Relaxed structures: Cu5Zn2

Films of Cu5Zn2 with (11-20) faces were cut to different thicknesses. Each has the bulk's composition, and bare surfaces. Indices refer to the conventional cell of the ordered crystal (R-3m). On the cubic axes of the simpler crystal in which Cu and Zn aren't told apart, (11-20) is of the type {110}. The in-plane lattice was held at the bulk's, and all atoms relaxed.

The (11-20) surface of Cu5Zn2 (R-3m), 3.9 Å film, relaxed in PBE:
21
Lattice="14.8732 0.0102 0 -0.4656 4.519 0 0 0 15.6293" pbc="T T F"
Zn 5.14 1.284 6.46
Zn 9.268 3.246 6.46
Cu 7.437 0.005 6.606
Cu 13.76 0.657 6.605
Cu 11.545 1.969 6.602
Cu 2.863 2.561 6.602
Cu 0.647 3.872 6.605
Cu 3.108 0.311 7.815
Zn 9.492 0.985 7.815
Cu 0.873 1.61 7.815
Cu 7.204 2.265 7.815
Cu 13.535 2.919 7.815
Zn 4.916 3.544 7.815
Cu 11.3 4.218 7.815
Cu 7.437 0.005 9.023
Cu 13.76 0.657 9.025
Cu 11.545 1.969 9.027
Cu 2.863 2.561 9.027
Cu 0.647 3.872 9.025
Zn 5.14 1.284 9.169
Zn 9.268 3.246 9.169

The (11-20) surface of Cu5Zn2 (R-3m), 5.3 Å film, relaxed in PBE:
28
Lattice="14.8732 0.0102 0 -0.4656 4.519 0 0 0 16.9439" pbc="T T F"
Zn 5.152 1.297 6.419
Zn 9.256 3.232 6.419
Cu 7.437 0.005 6.646
Cu 13.751 0.649 6.682
Cu 11.536 1.949 6.663
Cu 2.872 2.581 6.663
Cu 0.657 3.88 6.682
Cu 3.147 0.342 7.737
Zn 9.474 0.975 7.652
Cu 7.204 2.265 7.718
Zn 4.933 3.555 7.652
Cu 11.26 4.187 7.737
Cu 0.884 1.614 7.769
Cu 13.524 2.915 7.769
Cu 7.437 0.005 9.226
Cu 13.756 0.656 9.175
Cu 11.493 1.928 9.207
Cu 2.914 2.601 9.207
Cu 0.651 3.874 9.175
Zn 5.166 1.295 9.292
Zn 9.241 3.234 9.292
Cu 3.105 0.321 10.28
Cu 0.889 1.621 10.262
Cu 7.204 2.265 10.298
Cu 13.518 2.908 10.262
Cu 11.303 4.208 10.28
Zn 9.489 0.973 10.525
Zn 4.919 3.556 10.525

The (11-20) surface of Cu5Zn2 (R-3m), 6.6 Å film, relaxed in PBE:
35
Lattice="14.8732 0.0102 0 -0.4656 4.519 0 0 0 18.2586" pbc="T T F"
Zn 5.164 1.287 6.358
Zn 9.244 3.242 6.358
Cu 7.437 0.005 6.595
Cu 13.757 0.652 6.685
Cu 11.544 1.965 6.653
Cu 2.863 2.565 6.653
Cu 0.651 3.878 6.685
Zn 9.466 0.984 7.673
Cu 7.204 2.265 7.71
Zn 4.941 3.546 7.673
Cu 3.143 0.334 7.801
Cu 0.884 1.62 7.827
Cu 13.524 2.909 7.827
Cu 11.264 4.195 7.801
Cu 7.437 0.005 9.129
Cu 13.746 0.644 9.129
Zn 5.204 1.293 9.129
Cu 11.489 1.938 9.129
Cu 2.919 2.591 9.129
Zn 9.203 3.236 9.129
Cu 0.661 3.885 9.129
Cu 0.884 1.62 10.432
Cu 13.524 2.909 10.432
Cu 3.143 0.334 10.458
Cu 7.204 2.265 10.549
Cu 11.264 4.195 10.458
Zn 9.466 0.984 10.585
Zn 4.941 3.546 10.585
Cu 13.757 0.652 11.574
Cu 11.544 1.965 11.605
Cu 2.863 2.565 11.605
Cu 0.651 3.878 11.574
Cu 7.437 0.005 11.663
Zn 5.164 1.287 11.9
Zn 9.244 3.242 11.9
